Relaxed structures: TiSiC2

In TiSiC2, every Ti atom was replaced by Zr, Nb or Hf. Each began in the structure of TiSiC2, and the atoms and the lattice relaxed within its symmetry.

NbSiC2 (P3m1), held on the lattice of TiSiC2, relaxed in PBE:
{"group": "P3m1", "cell": {"a": 3.201, "c": 10.654}, "sites": [["C", "1a", 0, 0, 0.7516], ["C", "1b", "1/3", "2/3", 0.5252], ["C", "1b", "1/3", "2/3", 0.9764], ["C", "1c", "2/3", "1/3", 0.2493], ["Nb", "1b", "1/3", "2/3", 0.1769], ["Nb", "1c", "2/3", "1/3", 0.4412], ["Si", "1a", 0, 0, 0.93], ["Si", "1b", "1/3", "2/3", 0.7015]]}
